CsK3Au4 (Im-3m)

CsK3Au4 was built from CsAu (Pm-3m) by replacing 75% of the Cs by K in an ordered pattern.

Method
The geometry is from r2SCAN (VASP, 450 eV cutoff) under symmetry constraints. Values from PBEsol (VASP), the machine-learned potential PET-OMAD-S+D3(BJ) and MS2 (VASP) follow a separate relaxation.

Computing times, on virtual CPUs of a shared Intel Xeon server
Method | k-points | One run
r2SCAN (VASP) | 5×5×5 | not given
r2SCAN (GPAW) | 5×5×5 | 14 min on 8 CPUs
PBEsol (VASP) | 5×5×5 | not given
MS2 (VASP) | 5×5×5 | not given
PET-OMAD-S+D3(BJ) | n/a | under 1 s on 1 CPU
One run is the wall time to compute the 8-atom cell from scratch, at fixed geometry with those k-points, plus any analysis of its bands, orbitals and charges, which differs between methods.

Structure
{"space_group": "Im-3m (No. 229)", "abc_angstrom": [8.075, 8.075, 8.075], "angles": [90, 90, 90], "sites": [["K", "6b", 0, 0, 0.5], ["Cs", "2a", 0, 0, 0], ["Au", "8c", 0.25, 0.25, 0.25]]}

Properties
Property | r2SCAN | PBEsol | PET-OMAD-S+D3(BJ) | MS2
Band gap (eV) | 0.10 | 0.00 | n/a | 0.00
Formation energy (eV/atom) | −0.302 | −0.111 | −0.067 | −0.038
Volume per atom (Å³) | 32.90 | 31.16 | 28.04 | 32.59
Bulk modulus (GPa) | n/a | 17 | 23 | n/a
Shear modulus (GPa) | n/a | 9 | 11 | n/a
Debye temperature from elasticity (K) | n/a | 122 | 131 | n/a

The r2SCAN gap is so narrow that the bands may be crossed or inverted.

Stability
At 0 K, PBEsol finds a vibration that is very soft or unstable. Its r2SCAN energy of mixing from CsAu and KAu in the Pm-3m structure is +25 meV/atom.